Relaxed structures: PdSn4

Films of PdSn4 with (001) faces were cut to different thicknesses. Each has the bulk's composition, and bare surfaces. The in-plane lattice was held at the bulk's, and all atoms relaxed.

The (001) surface of PdSn4 (Ccce), 6.5 Å film, relaxed in PBE (VASP):
10
Lattice="6.5399 0 0 -3.2699 5.8338 0 0 0 18.4935" pbc="T T F"
Sn 1.291 1.368 6.8
Sn 1.979 4.466 6.8
Pd 3.27 0 7.931
Sn 5.41 1.513 8.511
Sn -2.14 4.321 8.511
Sn 2.14 1.513 9.983
Sn 1.13 4.321 9.983
Pd 0 0 10.562
Sn 4.561 1.368 11.693
Sn -1.291 4.466 11.693

The (001) surface of PdSn4 (Ccce), 9.8 Å film, relaxed in PBE (VASP):
15
Lattice="6.5399 0 0 -3.2699 5.8338 0 0 0 21.7583" pbc="T T F"
Sn 1.323 1.349 6.689
Sn 1.947 4.485 6.689
Pd 3.27 0 7.937
Sn 5.512 1.478 8.588
Sn -2.242 4.355 8.588
Sn 2.069 1.497 9.891
Sn 1.201 4.337 9.891
Pd 0 0 10.879
Sn 4.471 1.497 11.867
Sn -1.201 4.337 11.867
Sn 1.028 1.478 13.171
Sn 2.242 4.355 13.171
Pd 3.27 0 13.822
Sn 5.217 1.349 15.07
Sn -1.947 4.485 15.07

The (001) surface of PdSn4 (Ccce), 13.1 Å film, relaxed in PBE (VASP):
20
Lattice="6.5399 0 0 -3.2699 5.8338 0 0 0 25.0232" pbc="T T F"
Sn 1.27 1.269 6.656
Sn 2 4.565 6.656
Pd 3.27 0 7.904
Sn 5.504 1.455 8.657
Sn -2.234 4.379 8.657
Sn 2.045 1.496 9.827
Sn 1.224 4.337 9.827
Pd 0 0 10.95
Sn 4.372 1.476 11.945
Sn -1.102 4.358 11.945
Sn 1.102 1.476 13.079
Sn 2.167 4.358 13.079
Pd 3.27 0 14.074
Sn 5.315 1.496 15.196
Sn -2.045 4.337 15.196
Sn 2.234 1.455 16.367
Sn 1.036 4.379 16.367
Pd 0 0 17.119
Sn 4.54 1.269 18.368
Sn -1.27 4.565 18.368
